Cubic NaRbKSb from first principles

NaRbKSb was modelled from CsRbKSb (F-43m) by replacing Cs by Na.

Method
Structure relaxed by PBEsol in the program Quantum ESPRESSO. Also run on that structure: PBEsol+SOC (VASP). Relaxed separately: the hybrid HSE06 (VASP) and the machine-learned potential PET-OMat-S+D3(BJ).

Computing times, on virtual CPUs of a shared Intel Xeon server
Method | k-points | One run
PBEsol (Quantum ESPRESSO) | 6×6×6 | 2.8 min on 1 CPU
PBEsol+SOC (VASP) | 6×6×6 | not given
r2SCAN (VASP) | 6×6×6 | not given
HLE17 (VASP) | 6×6×6 | not given
HSEsol (VASP) | 3×3×3 | not given
HSE06 (VASP) | 3×3×3 | not given
PET-OMat-S+D3(BJ) | n/a | under 1 s on 1 CPU
One run is the wall time to compute the 4-atom cell from scratch, at fixed geometry with those k-points, plus any analysis of its bands, orbitals and charges, which differs between methods. Semilocal runs correct the energies, forces and stresses of HSEsol (VASP) and HSE06 (VASP) for a coarse k-mesh, and a single run's time leaves them out.

A machine-learned potential finds that this structure, once disturbed, distorts and gains at least 96 meV per atom. The HSE06 k-mesh is coarse, which can put its gap about 0.05 eV off.

Structure
The crystal is cubic (F-43m). Its primitive cell in POSCAR format:
NaRbKSb
1.0
0 4.2046 4.2046
4.2046 0 4.2046
4.2046 4.2046 0
K Rb Sb Na
1 1 1 1
Direct
0.25 0.25 0.25
0.75 0.75 0.75
0.5 0.5 0.5
0 0 0

Properties
Property | Method and value
Band gap (eV) | PBEsol gives 0.13, HSE06 gives 0.50, PBEsol+SOC gives 0.00
Formation energy (eV/atom) | PBEsol gives −0.267, HSE06 gives −0.301, PET-OMat-S+D3(BJ) gives −0.270
Volume per atom (Å³) | PBEsol gives 37.17, HSE06 gives 38.65, PET-OMat-S+D3(BJ) gives 37.00
Harmonic-mean electron mass (m_e) | HSE06 gives 0.089
Highest TO phonon at Γ (cm⁻¹) | PBEsol gives 118, PET-OMat-S+D3(BJ) gives 122

Stability
At 0 K, PBEsol finds a vibration that is very soft or unstable.